Relaxed structures: Bi2Si3O9

In Bi2Si3O9, one Si atom in 6 was replaced by W or Re. All runs used one cell of 28 atoms, in which the atoms and the lattice relaxed.

W substituting for Si in Bi2Si3O9 (P63/m), 1 in 6, spin-polarized, relaxed in HSE06:
28
Lattice="7.0998 -0.0514 0.0039 -3.5939 5.7556 -0.042 0.0045 -0.0698 9.8351" pbc="T T T"
Bi -0.107 3.842 0.112
O 2.677 0.247 0.713
O 5.268 1.797 0.957
O 2.628 2.739 1.556
W 1.82 0.742 2.323
O 1.94 5.274 2.274
Si 5.702 1.157 2.383
O -2.622 4.654 2.376
O 0.172 1.668 2.454
Si 2.996 4.014 2.555
O 5.077 1.83 3.701
O 2.679 0.372 3.956
O 2.607 3.47 4.038
Bi -0.006 3.813 4.741
Bi 3.552 1.924 5.167
O 0.912 2.315 5.961
O -1.785 3.735 5.992
O 0.911 5.218 6.044
Si 0.589 1.572 7.347
Si -2.343 4.443 7.329
O 1.592 0.272 7.383
O 6.143 1.005 7.389
O 3.11 4.222 7.355
Si 1.849 5.285 7.355
O 0.961 2.407 8.667
O -1.801 3.726 8.674
O 0.941 5.267 8.707
Bi 3.625 1.771 9.514

W substituting for Si in Bi2Si3O9 (P63/m), 1 in 6, spin-polarized, relaxed in PBEsol:
28
Lattice="7.0087 -0.0577 -0.0322 -3.5532 5.696 -0.0373 -0.0453 -0.0925 9.8003" pbc="T T T"
Bi -0.105 3.748 0.202
O 2.636 0.229 0.699
O 5.242 1.834 0.881
O 2.541 2.666 1.546
O 1.841 5.216 2.204
W 1.815 0.747 2.296
Si 5.588 1.164 2.332
O -2.607 4.61 2.383
O 0.168 1.669 2.487
Si 2.912 3.957 2.532
O 4.977 1.865 3.653
O 2.65 0.295 3.91
O 2.495 3.475 4.04
Bi -0.044 3.738 4.624
Bi 3.461 1.898 5.194
O 0.931 2.267 5.922
O -1.815 3.627 5.959
O 0.816 5.185 5.982
O 6.029 0.998 7.335
Si 0.579 1.548 7.322
O 3.012 4.13 7.291
Si -2.339 4.349 7.31
Si 1.761 5.213 7.297
O 1.592 0.24 7.373
O 0.974 2.367 8.661
O -1.838 3.613 8.669
O 0.868 5.208 8.673
Bi 3.544 1.685 9.32

W substituting for Si in Bi2Si3O9 (P63/m), 1 in 6, spin-polarized, relaxed in r2SCAN:
28
Lattice="7.0503 -0.0525 -0.0138 -3.5697 5.7453 -0.0337 -0.02 -0.0714 9.7457" pbc="T T T"
Bi -0.102 3.818 0.177
O 2.651 0.245 0.686
O 5.236 1.811 0.916
O 2.588 2.739 1.515
O 1.918 5.268 2.239
W 1.811 0.753 2.299
Si 5.644 1.162 2.347
O -2.587 4.631 2.365
O 0.165 1.688 2.451
Si 2.973 4.001 2.523
O 5.02 1.835 3.665
O 2.648 0.342 3.937
O 2.57 3.47 4.009
Bi -0.029 3.802 4.63
Bi 3.506 1.917 5.173
O 0.906 2.314 5.898
O -1.795 3.718 5.925
O 0.872 5.216 5.964
O 1.58 0.274 7.317
O 6.073 1.008 7.305
Si 0.569 1.575 7.283
O 3.068 4.208 7.273
Si -2.332 4.432 7.266
Si 1.808 5.27 7.276
O 0.951 2.394 8.614
O -1.806 3.703 8.61
O 0.911 5.251 8.634
Bi 3.573 1.754 9.343

W substituting for Si in Bi2Si3O9 (P63/m), 1 in 6, spin-polarized, relaxed in r2SCAN+rVV10:
28
Lattice="6.9976 -0.0551 -0.0262 -3.5452 5.7235 -0.0269 -0.0372 -0.071 9.6524" pbc="T T T"
Bi -0.1 3.795 0.224
O 2.625 0.243 0.66
O 5.198 1.81 0.884
O 2.557 2.724 1.484
O 1.893 5.243 2.208
W 1.801 0.763 2.271
Si 5.589 1.159 2.316
O -2.553 4.605 2.346
O 0.159 1.699 2.442
Si 2.953 3.978 2.495
O 4.965 1.831 3.633
O 2.619 0.331 3.909
O 2.542 3.46 3.981
Bi -0.049 3.785 4.537
Bi 3.463 1.904 5.159
O 0.89 2.309 5.829
O -1.793 3.699 5.857
O 0.838 5.197 5.889
O 1.57 0.279 7.247
O 6.003 1.008 7.226
Si 0.55 1.576 7.214
O 3.031 4.183 7.195
Si -2.317 4.416 7.2
Si 1.772 5.242 7.2
O 0.938 2.385 8.55
O -1.801 3.679 8.54
O 0.883 5.224 8.561
Bi 3.527 1.735 9.196

Re substituting for Si in Bi2Si3O9 (P63/m), 1 in 6, spin-polarized, relaxed in HSE06:
28
Lattice="7.0438 -0.0514 -0.0395 -3.5655 5.7697 0.0637 -0.0551 0.074 9.7995" pbc="T T T"
Bi 0.014 3.848 0.202
O 2.609 3.557 0.852
O 2.595 0.458 0.953
O 5.047 1.86 1.186
Si 2.995 4.066 2.354
Si 5.661 1.199 2.52
O 0.174 1.763 2.509
Re 1.806 0.783 2.563
O -2.551 4.662 2.604
O 1.947 5.331 2.636
O 2.594 2.777 3.32
O 5.194 1.82 3.944
O 2.539 0.294 4.206
Bi -0.199 3.887 4.764
Bi 3.529 1.884 5.212
O 0.848 5.394 6.019
O 0.872 2.528 6.057
O -1.859 3.848 6.085
O 1.509 0.392 7.349
O 6.006 1.127 7.323
Si 0.508 1.694 7.378
O 3.005 4.352 7.376
Si -2.393 4.576 7.424
Si 1.747 5.416 7.37
O 0.816 5.347 8.687
O 0.842 2.439 8.765
O -1.847 3.86 8.766
Bi 3.481 2.084 9.519

Re substituting for Si in Bi2Si3O9 (P63/m), 1 in 6, spin-polarized, relaxed in PBEsol:
28
Lattice="6.9688 -0.0508 -0.0097 -3.5274 5.7116 0.0538 -0.0134 0.0825 9.7506" pbc="T T T"
Bi 0.014 3.796 0.294
O 2.533 3.565 0.824
O 2.627 0.398 0.983
O 4.997 1.907 1.201
Si 2.944 4.016 2.349
Si 5.578 1.209 2.541
O 0.188 1.763 2.47
Re 1.823 0.801 2.564
O -2.523 4.623 2.583
O 1.873 5.277 2.67
O 2.55 2.702 3.295
O 5.196 1.862 3.992
O 2.544 0.284 4.182
Bi -0.189 3.798 4.636
Bi 3.527 1.826 5.345
O 0.949 2.514 5.987
O -1.836 3.765 6.023
O 0.843 5.366 5.993
O 1.574 0.391 7.291
O 5.973 1.154 7.309
Si 0.562 1.701 7.33
O 2.988 4.298 7.373
Si -2.325 4.515 7.373
Si 1.738 5.379 7.36
O 0.927 2.426 8.729
O -1.801 3.795 8.731
O 0.805 5.353 8.687
Bi 3.48 2.078 9.414

Re substituting for Si in Bi2Si3O9 (P63/m), 1 in 6, spin-polarized, relaxed in r2SCAN:
28
Lattice="6.9516 -0.062 0.0048 -3.5273 5.7737 0.0307 0.0065 0.0566 9.7095" pbc="T T T"
Bi -0.043 3.853 0.273
O 2.504 0.409 0.913
O 2.564 3.52 0.873
O 4.972 1.831 1.175
O 0.208 1.833 2.421
Si 3.001 4.041 2.354
Si 5.611 1.204 2.512
O -2.422 4.609 2.512
Re 1.792 0.778 2.575
O 1.99 5.34 2.633
O 2.563 2.799 3.367
O 5.174 1.83 3.946
O 2.503 0.286 4.204
Bi -0.136 3.856 4.65
Bi 3.514 1.88 5.256
O 0.92 2.501 5.973
O -1.803 3.827 5.989
O 0.854 5.372 5.958
O 1.55 0.385 7.287
O 5.949 1.116 7.289
Si 0.543 1.69 7.311
O 2.993 4.334 7.322
Si -2.313 4.569 7.332
Si 1.74 5.398 7.317
O 0.82 5.345 8.638
O 0.884 2.44 8.692
O -1.784 3.842 8.67
Bi 3.454 2.022 9.391

Re substituting for Si in Bi2Si3O9 (P63/m), 1 in 6, spin-polarized, relaxed in r2SCAN+rVV10:
28
Lattice="6.8964 -0.0658 0.0182 -3.5025 5.7535 0.0216 0.025 0.0531 9.6193" pbc="T T T"
Bi -0.058 3.841 0.317
O 2.48 0.399 0.895
O 2.542 3.503 0.857
O 4.929 1.823 1.159
Si 2.989 4.014 2.335
O 0.213 1.846 2.383
Si 5.564 1.197 2.495
O -2.376 4.579 2.479
Re 1.783 0.782 2.562
O 1.977 5.314 2.617
O 2.539 2.783 3.355
O 5.144 1.826 3.932
O 2.484 0.281 4.185
Bi -0.12 3.832 4.559
Bi 3.494 1.863 5.261
O 0.935 2.491 5.9
O -1.773 3.804 5.917
O 0.851 5.345 5.892
O 1.566 0.388 7.22
O 5.903 1.114 7.229
Si 0.55 1.691 7.242
O 2.98 4.308 7.259
Si -2.271 4.552 7.258
Si 1.729 5.369 7.253
O 0.893 2.433 8.624
O -1.754 3.822 8.596
O 0.813 5.325 8.574
Bi 3.435 2.001 9.269
